Relaxed structures: Al2Ga2P3As

A uniaxial stress strained Al2Ga2P3As along [100]. Positive strain is tensile. Indices refer to the conventional cell of the ordered crystal (Pm). The atoms and the rest of the lattice relaxed, so that the only stress is the imposed one.

Al2Ga2P3As (Pm), relaxed in LDA (GPAW):
{"group": "Pm", "cell": {"a": 6.368, "b": 3.871, "c": 6.693, "beta": 90.06}, "sites": [["Al", "1b", 0.0034, 0.5, 0.1597], ["Al", "1b", 0.5018, 0.5, 0.8331], ["As", "1a", 0.8733, 0, 0.3334], ["Ga", "1a", 0.0038, 0, 0.6729], ["Ga", "1a", 0.4911, 0, 0.3341], ["P", "1a", 0.3759, 0, 0.67], ["P", "1b", 0.3732, 0.5, 0.164], ["P", "1b", 0.8735, 0.5, 0.8328]]}

Al2Ga2P3As (Pm), relaxed in PBE (SIESTA):
{"group": "Pm", "cell": {"a": 6.489, "b": 3.944, "c": 6.824, "beta": 90.03}, "sites": [["Al", "1b", 0.0038, 0.5, 0.159], ["Al", "1b", 0.5021, 0.5, 0.8332], ["As", "1a", 0.874, 0, 0.3325], ["Ga", "1a", 0.004, 0, 0.6739], ["Ga", "1a", 0.4899, 0, 0.3339], ["P", "1a", 0.3765, 0, 0.6708], ["P", "1b", 0.3725, 0.5, 0.1631], ["P", "1b", 0.8732, 0.5, 0.8336]]}

Al2Ga2P3As (Pm), -1.6% uniaxial strain along [100], relaxed in PBEsol (VASP):
{"group": "Pm", "cell": {"a": 6.292, "b": 3.898, "c": 6.746, "beta": 90.03}, "sites": [["Al", "1b", 0.0016, 0.5, 0.1592], ["Al", "1b", 0.5002, 0.5, 0.8331], ["As", "1a", 0.8741, 0, 0.3347], ["Ga", "1a", 0.0033, 0, 0.6737], ["Ga", "1a", 0.4888, 0, 0.3342], ["P", "1a", 0.3767, 0, 0.6687], ["P", "1b", 0.3754, 0.5, 0.1652], ["P", "1b", 0.8758, 0.5, 0.8312]]}

Al2Ga2P3As (Pm), -1.6% uniaxial strain along [100], relaxed in LDA (GPAW):
{"group": "Pm", "cell": {"a": 6.266, "b": 3.884, "c": 6.716, "beta": 90.06}, "sites": [["Al", "1b", 0.0016, 0.5, 0.1595], ["Al", "1b", 0.5, 0.5, 0.8332], ["As", "1a", 0.8751, 0, 0.3336], ["Ga", "1a", 0.0026, 0, 0.6731], ["Ga", "1a", 0.4898, 0, 0.334], ["P", "1a", 0.3777, 0, 0.6698], ["P", "1b", 0.3745, 0.5, 0.1641], ["P", "1b", 0.8746, 0.5, 0.8326]]}

Al2Ga2P3As (Pm), -1.6% uniaxial strain along [100], relaxed in PBE (SIESTA):
{"group": "Pm", "cell": {"a": 6.385, "b": 3.956, "c": 6.845, "beta": 90.03}, "sites": [["Al", "1b", 0.0021, 0.5, 0.1587], ["Al", "1b", 0.5004, 0.5, 0.8333], ["As", "1a", 0.8757, 0, 0.3327], ["Ga", "1a", 0.003, 0, 0.674], ["Ga", "1a", 0.4889, 0, 0.334], ["P", "1a", 0.378, 0, 0.6706], ["P", "1b", 0.3738, 0.5, 0.1634], ["P", "1b", 0.8742, 0.5, 0.8333]]}

Al2Ga2P3As (Pm), -0.8% uniaxial strain along [100], relaxed in PBEsol (VASP):
{"group": "Pm", "cell": {"a": 6.343, "b": 3.891, "c": 6.735, "beta": 90.03}, "sites": [["Al", "1b", 0.0026, 0.5, 0.1593], ["Al", "1b", 0.5012, 0.5, 0.833], ["As", "1a", 0.8732, 0, 0.3346], ["Ga", "1a", 0.0038, 0, 0.6736], ["Ga", "1a", 0.4894, 0, 0.3342], ["P", "1a", 0.3758, 0, 0.6688], ["P", "1b", 0.3747, 0.5, 0.1651], ["P", "1b", 0.8752, 0.5, 0.8314]]}

Al2Ga2P3As (Pm), -0.8% uniaxial strain along [100], relaxed in LDA (GPAW):
{"group": "Pm", "cell": {"a": 6.317, "b": 3.877, "c": 6.704, "beta": 90.06}, "sites": [["Al", "1b", 0.0026, 0.5, 0.1596], ["Al", "1b", 0.5009, 0.5, 0.8331], ["As", "1a", 0.8742, 0, 0.3335], ["Ga", "1a", 0.0032, 0, 0.673], ["Ga", "1a", 0.4905, 0, 0.3341], ["P", "1a", 0.3768, 0, 0.6699], ["P", "1b", 0.3738, 0.5, 0.1641], ["P", "1b", 0.874, 0.5, 0.8327]]}

Al2Ga2P3As (Pm), -0.8% uniaxial strain along [100], relaxed in PBE (SIESTA):
{"group": "Pm", "cell": {"a": 6.437, "b": 3.95, "c": 6.834, "beta": 90.03}, "sites": [["Al", "1b", 0.0029, 0.5, 0.1589], ["Al", "1b", 0.5013, 0.5, 0.8333], ["As", "1a", 0.8747, 0, 0.3326], ["Ga", "1a", 0.0035, 0, 0.6739], ["Ga", "1a", 0.4893, 0, 0.334], ["P", "1a", 0.3772, 0, 0.6708], ["P", "1b", 0.3731, 0.5, 0.1632], ["P", "1b", 0.8738, 0.5, 0.8334]]}

Al2Ga2P3As (Pm), +0.8% uniaxial strain along [100], relaxed in PBEsol (VASP):
{"group": "Pm", "cell": {"a": 6.446, "b": 3.88, "c": 6.713, "beta": 90.03}, "sites": [["Al", "1b", 0.0044, 0.5, 0.1595], ["Al", "1b", 0.5028, 0.5, 0.8329], ["As", "1a", 0.8716, 0, 0.3343], ["Ga", "1a", 0.0048, 0, 0.6734], ["Ga", "1a", 0.4905, 0, 0.3343], ["P", "1a", 0.3742, 0, 0.669], ["P", "1b", 0.3735, 0.5, 0.1649], ["P", "1b", 0.8743, 0.5, 0.8317]]}

Al2Ga2P3As (Pm), +0.8% uniaxial strain along [100], relaxed in LDA (GPAW):
{"group": "Pm", "cell": {"a": 6.419, "b": 3.865, "c": 6.682, "beta": 90.05}, "sites": [["Al", "1b", 0.0043, 0.5, 0.1597], ["Al", "1b", 0.5026, 0.5, 0.833], ["As", "1a", 0.8725, 0, 0.3333], ["Ga", "1a", 0.0043, 0, 0.6728], ["Ga", "1a", 0.4917, 0, 0.3342], ["P", "1a", 0.3751, 0, 0.6701], ["P", "1b", 0.3726, 0.5, 0.1639], ["P", "1b", 0.873, 0.5, 0.8329]]}

Al2Ga2P3As (Pm), +0.8% uniaxial strain along [100], relaxed in PBE (SIESTA):
{"group": "Pm", "cell": {"a": 6.541, "b": 3.939, "c": 6.814, "beta": 90.03}, "sites": [["Al", "1b", 0.0045, 0.5, 0.1589], ["Al", "1b", 0.5027, 0.5, 0.8333], ["As", "1a", 0.8733, 0, 0.3323], ["Ga", "1a", 0.0044, 0, 0.6737], ["Ga", "1a", 0.4905, 0, 0.3341], ["P", "1a", 0.3758, 0, 0.671], ["P", "1b", 0.3719, 0.5, 0.1631], ["P", "1b", 0.8727, 0.5, 0.8336]]}

Al2Ga2P3As (Pm), +1.6% uniaxial strain along [100], relaxed in PBEsol (VASP):
{"group": "Pm", "cell": {"a": 6.497, "b": 3.874, "c": 6.704, "beta": 90.03}, "sites": [["Al", "1b", 0.0052, 0.5, 0.1596], ["Al", "1b", 0.5036, 0.5, 0.8328], ["As", "1a", 0.8708, 0, 0.3342], ["Ga", "1a", 0.0051, 0, 0.6733], ["Ga", "1a", 0.491, 0, 0.3344], ["P", "1a", 0.3735, 0, 0.6692], ["P", "1b", 0.3729, 0.5, 0.1648], ["P", "1b", 0.8738, 0.5, 0.8318]]}

Al2Ga2P3As (Pm), +1.6% uniaxial strain along [100], relaxed in LDA (GPAW):
{"group": "Pm", "cell": {"a": 6.47, "b": 3.859, "c": 6.672, "beta": 90.05}, "sites": [["Al", "1b", 0.005, 0.5, 0.1598], ["Al", "1b", 0.5033, 0.5, 0.833], ["As", "1a", 0.8717, 0, 0.3331], ["Ga", "1a", 0.0048, 0, 0.6727], ["Ga", "1a", 0.4922, 0, 0.3342], ["P", "1a", 0.3743, 0, 0.6703], ["P", "1b", 0.372, 0.5, 0.1638], ["P", "1b", 0.8726, 0.5, 0.833]]}

Al2Ga2P3As (Pm), +1.6% uniaxial strain along [100], relaxed in PBE (SIESTA):
{"group": "Pm", "cell": {"a": 6.593, "b": 3.934, "c": 6.805, "beta": 90.03}, "sites": [["Al", "1b", 0.0053, 0.5, 0.1589], ["Al", "1b", 0.5034, 0.5, 0.8333], ["As", "1a", 0.8727, 0, 0.3321], ["Ga", "1a", 0.0047, 0, 0.6735], ["Ga", "1a", 0.4909, 0, 0.3342], ["P", "1a", 0.3753, 0, 0.6712], ["P", "1b", 0.3714, 0.5, 0.1631], ["P", "1b", 0.8723, 0.5, 0.8337]]}

Al2Ga2P3As (Pm), +1.6% uniaxial strain along [100], other dimensions held, relaxed in PBEsol (VASP):
{"group": "Pm", "cell": {"a": 6.497, "b": 3.885, "c": 6.724, "beta": 90.03}, "sites": [["Al", "1b", 0.0049, 0.5, 0.1596], ["Al", "1b", 0.5033, 0.5, 0.8328], ["As", "1a", 0.8712, 0, 0.3342], ["Ga", "1a", 0.0049, 0, 0.6733], ["Ga", "1a", 0.4908, 0, 0.3344], ["P", "1a", 0.3738, 0, 0.6691], ["P", "1b", 0.3731, 0.5, 0.1648], ["P", "1b", 0.874, 0.5, 0.8319]]}

Al2Ga2P3As (Pm), +1.6% uniaxial strain along [100], other dimensions held, relaxed in LDA (GPAW):
{"group": "Pm", "cell": {"a": 6.47, "b": 3.871, "c": 6.693, "beta": 90.06}, "sites": [["Al", "1b", 0.0048, 0.5, 0.1598], ["Al", "1b", 0.503, 0.5, 0.833], ["As", "1a", 0.872, 0, 0.3332], ["Ga", "1a", 0.0045, 0, 0.6728], ["Ga", "1a", 0.492, 0, 0.3342], ["P", "1a", 0.3746, 0, 0.6702], ["P", "1b", 0.3722, 0.5, 0.1638], ["P", "1b", 0.8728, 0.5, 0.8331]]}

Al2Ga2P3As (Pm), +1.6% uniaxial strain along [100], other dimensions held, relaxed in PBE (SIESTA):
{"group": "Pm", "cell": {"a": 6.593, "b": 3.944, "c": 6.824, "beta": 90.03}, "sites": [["Al", "1b", 0.0051, 0.5, 0.159], ["Al", "1b", 0.5032, 0.5, 0.8333], ["As", "1a", 0.873, 0, 0.3321], ["Ga", "1a", 0.0045, 0, 0.6735], ["Ga", "1a", 0.4907, 0, 0.3342], ["P", "1a", 0.3755, 0, 0.6711], ["P", "1b", 0.3715, 0.5, 0.163], ["P", "1b", 0.8725, 0.5, 0.8338]]}
